Relaxed structures: Cu8In3Sn

One point defect at a time was put into Cu8In3Sn: Cu vacancy (site 4 of 4); In vacancy (next to 12 Cu and 4 In). The perfect cell has 36 atoms. Its lattice was held, and the atoms relaxed.

Cu8In3Sn (Cm), relaxed in PBEsol:
{"group": "Cm", "cell": {"a": 8.652, "b": 4.995, "c": 8.589, "beta": 109.62}, "sites": [["Cu", "2a", 0.0001, 0, 0], ["Cu", "2a", 0.2498, 0, 0.2502], ["Cu", "2a", 0.2499, 0.5, 0.7495], ["Cu", "2a", 0.4997, 0, 0.4999], ["Cu", "4b", 0.0001, 0.25, 0.7496], ["Cu", "4b", 0.4999, 0.2501, 0.2498], ["In", "2a", 0.1856, 0, 0.5571], ["In", "2a", 0.1887, 0.5, 0.0665], ["In", "2a", 0.3133, 0.5, 0.4399], ["Sn", "2a", 0.3122, 0, 0.936]]}

A neutral Cu vacancy (site 4 of 4) in Cu8In3Sn (Cm), 36-atom cell, relaxed in PBEsol:
35
Lattice="0 2.884 -8.0899 -0.0002 -8.6521 0 -7.493 4.3259 0" pbc="T T T"
Cu -2.497 -1.446 -8.088
Cu -4.95 2.863 -8.066
Cu -0.007 2.879 -8.086
Sn -7.447 4.3 -7.563
Sn -2.554 -4.362 -7.544
Sn -4.993 0.053 -7.544
Cu -0.009 -4.327 -6.063
Cu -6.236 -2.153 -6.076
Cu -3.748 -2.16 -6.061
Cu -1.256 -2.173 -6.062
Cu -2.512 0.017 -6.067
Cu -6.223 2.155 -6.066
Cu -1.271 2.162 -6.067
Cu -4.982 4.314 -6.064
In -2.5 -4.361 -4.523
In -4.96 0.022 -4.52
In -0.029 0.019 -4.51
Cu -2.527 1.457 -4.067
Cu -5.007 -2.885 -4.047
Cu -7.483 1.448 -4.048
In -7.47 -1.425 -3.565
In -4.995 2.879 -3.62
In -2.491 -1.466 -3.544
Cu -2.504 -5.771 -2.029
Cu -6.247 -3.596 -2.014
Cu -3.742 -3.601 -2.028
Cu -1.244 -3.609 -2.022
Cu -4.992 -1.438 -2.015
Cu -6.242 0.722 -2.009
Cu -3.748 0.719 -2.024
Cu -1.253 0.717 -2.025
Cu -7.49 2.888 -2.027
In -4.999 2.931 -0.563
In -0.044 -5.793 -0.531
In -2.479 -1.448 -0.491

A neutral Cu vacancy (site 4 of 4) in Cu8In3Sn (Cm), 36-atom cell, relaxed in r2SCAN:
35
Lattice="0 2.8957 -8.1241 -0.0001 -8.6871 0 -7.5233 4.3435 0" pbc="T T T"
Cu -2.506 -1.451 -8.122
Cu -4.975 2.879 -8.102
Cu -0.005 2.889 -8.118
Sn -2.56 -4.374 -7.578
Sn -5.016 0.048 -7.579
Sn -7.48 4.32 -7.597
Cu -0.009 -4.344 -6.089
Cu -6.26 -2.159 -6.1
Cu -3.764 -2.167 -6.087
Cu -1.263 -2.185 -6.089
Cu -2.517 0.015 -6.092
Cu -6.254 2.167 -6.095
Cu -1.273 2.167 -6.091
Cu -5.007 4.335 -6.093
In -2.511 -4.378 -4.542
In -4.982 0.022 -4.54
In -0.026 0.017 -4.528
Cu -5.026 -2.897 -4.064
Cu -7.515 1.455 -4.066
Cu -2.529 1.458 -4.081
In -2.501 -1.47 -3.559
In -7.502 -1.432 -3.58
In -5.014 2.889 -3.633
Cu -2.513 -5.795 -2.037
Cu -6.271 -3.612 -2.022
Cu -3.757 -3.616 -2.036
Cu -1.249 -3.623 -2.03
Cu -5.012 -1.445 -2.022
Cu -6.269 0.724 -2.021
Cu -3.763 0.722 -2.033
Cu -1.257 0.72 -2.029
Cu -7.521 2.899 -2.034
In -5.019 2.94 -0.566
In -0.041 -5.815 -0.534
In -2.494 -1.452 -0.493

A neutral In vacancy (next to 12 Cu and 4 In) in Cu8In3Sn (Cm), 36-atom cell, relaxed in PBEsol:
35
Lattice="0 2.884 -8.0899 -0.0002 -8.6521 0 -7.493 4.3259 0" pbc="T T T"
Cu 0 -5.767 -8.083
Cu -2.525 -1.427 -8.075
Cu -4.968 2.899 -8.075
Sn -2.382 -4.232 -7.507
Sn 0 -0.17 -7.513
Sn -5.111 0.094 -7.507
Cu 0 -4.308 -6.071
Cu -6.254 -2.212 -6.09
Cu -3.773 -2.128 -6.063
Cu -2.584 0.014 -6.073
Cu -1.239 2.114 -6.09
Cu -3.72 2.198 -6.063
Cu -4.909 4.34 -6.073
Cu -1.251 -2.128 -6.032
Cu -6.242 2.198 -6.032
In 0 0.395 -4.358
In -2.1 -4.563 -4.343
In -5.393 -0.237 -4.344
Cu -4.938 -2.924 -4.039
Cu 0 -2.813 -4.028
Cu -2.555 1.402 -4.039
In -2.508 -1.449 -3.632
In -4.985 2.877 -3.632
Cu -2.59 -5.805 -1.971
Cu -6.173 -3.666 -1.99
Cu -3.714 -3.625 -2.04
Cu -1.262 -3.523 -1.975
Cu -4.903 -1.479 -1.971
Cu 0 -1.411 -2.026
Cu -3.779 0.701 -2.04
Cu -1.32 0.66 -1.99
Cu -6.231 0.803 -1.975
In 0 -5.781 -1.376
In -2.482 -1.431 -0.517
In -5.012 2.894 -0.517
